Relaxed structures: FeCo2Ni

In FeCo2Ni, every Co atom was replaced by Rh or Ir. Each began in the structure of FeCo2Ni, and the atoms and the lattice relaxed within its symmetry.

FeRh2Ni (P-6m2), relaxed in PBEsol (Quantum ESPRESSO) (doubtful):
{"group": "P-6m2", "cell": {"a": 2.615, "c": 8.107}, "sites": [["Fe", "1b", 0, 0, 0.5], ["Ni", "1a", 0, 0, 0], ["Rh", "2h", "1/3", "2/3", 0.2556]]}

FeRh2Ni (P-6m2), held on the lattice of FeCo2Ni, spin-polarized, relaxed in PBEsol (Quantum ESPRESSO):
{"group": "P-6m2", "cell": {"a": 2.456, "c": 8.102}, "sites": [["Fe", "1b", 0, 0, 0.5], ["Ni", "1a", 0, 0, 0], ["Rh", "2h", "1/3", "2/3", 0.2538]]}
